Trigonal VZrPtSe6 from first principles

This crystal was modelled from VSnPtSe6 (P3m1; itself made from SnSe2 by substitution) by replacing Sn by Zr.

How was it computed?
Structure relaxed by rev-vdW-DF2 in the program VASP.

Computing times, on virtual CPUs of a shared Intel Xeon server
Method | k-points | One run
rev-vdW-DF2 (VASP) | 10×10×2 | 2.2 min on 8 CPUs
r2SCAN+rVV10 (VASP) | 10×10×2 | 2 h on 1 CPU
One run is the wall time to compute the 9-atom cell from scratch, at fixed geometry with those k-points, plus any analysis of its bands, orbitals and charges, which differs between methods.

A machine-learned potential finds that this structure, once disturbed, distorts and gains at least 9 meV per atom. The density of states is a broadened average over interpolated bands, and can be 20% or more from the value at the Fermi level itself. The spins were started parallel, and another order may lie lower.

Where are the atoms?
The crystal is trigonal, P3m1 (No. 156), with a = 3.673 Å, c = 17.050 Å. Its sites are V 1a (0, 0, 0.6569); Se 1c (2/3, 1/3, 0.2624), 1b (1/3, 2/3, 0.0982), 1c (2/3, 1/3, 0.5729), 1b (1/3, 2/3, 0.4209), 1c (2/3, 1/3, 0.9056), 1b (1/3, 2/3, 0.7393); Zr 1a (0, 0, 0.0018); Pt 1a (0, 0, 0.3420).

What does the calculation predict?
Property | rev-vdW-DF2
Formation energy (eV/atom) | −0.776
Spin moment per atom (μB) | 0.13
Volume per atom (Å³) | 22.13
Density of states at E_F (states/eV per atom) | 0.38

It has no band gap in rev-vdW-DF2, and the states at the Fermi level are mainly V d and Se p.